Trigonal ZnSbP from first principles

This crystal was modelled from HgSbP (P3m1) by replacing Hg by Zn.

VASP relaxed the cell in PBEsol, with PBE PAW potentials (P, Zn, Sb), a 450 eV cutoff, Gaussian smearing of 0.1 eV. A copy was also relaxed with the machine-learned potential PET-OMAD-S and LDA (GPAW).

Computing times, on virtual CPUs of a shared Intel Xeon server
Method | k-points | One run
PBEsol (VASP) | 11×11×7 | not given
LDA (GPAW) | 11×11×7 | 77 s on 2 CPUs
PET-OMAD-S | n/a | under 1 s on 1 CPU
One run is the wall time to compute the 3-atom cell from scratch, at fixed geometry with those k-points, plus any analysis of its bands, orbitals and charges, which differs between methods.

The formation energy's elemental references include orthorhombic P. The Fermi velocity is from interpolated bands, which at times puts it 10 to 20% too low. The density of states is a broadened average over interpolated bands, and can be 20% or more from the value at the Fermi level itself.

The crystal is trigonal (P3m1). Its primitive cell in extended XYZ format, in Å:
3
Lattice="3.7104 0 0 -1.8552 3.2133 0 0 0 4.9004" pbc="T T T"
P 1.855 1.071 3.491
Sb 0 2.142 1.786
Zn 0 0 4.756

Property | PBEsol | PET-OMAD-S | LDA
Formation energy (eV/atom) | 0.078 | 0.058 | 0.073
Volume per atom (Å³) | 19.48 | 19.56 | 18.88
Bulk modulus (GPa) | 76 | 68 | n/a
Density of states at E_F (states/eV per atom) | 0.36 | n/a | 0.36
Shear modulus (GPa) | 36 | 31 | n/a
Debye temperature from elasticity (K) | 298 | 279 | n/a
Highest phonon at Γ (cm⁻¹) | 212 | 222 | n/a
Mean Fermi velocity (10⁵ m/s) | 8.9 | n/a | 9.0

It has no band gap in PBEsol. r2SCAN in the program VASP has no result, as its relaxation didn't settle in 14 steps. The hybrid HSE06 in the program VASP has no result, as its relaxation didn't settle in 14 steps.

At 0 K, PBEsol finds no imaginary vibration at the zone centre. In PBEsol it is unstable against its elements.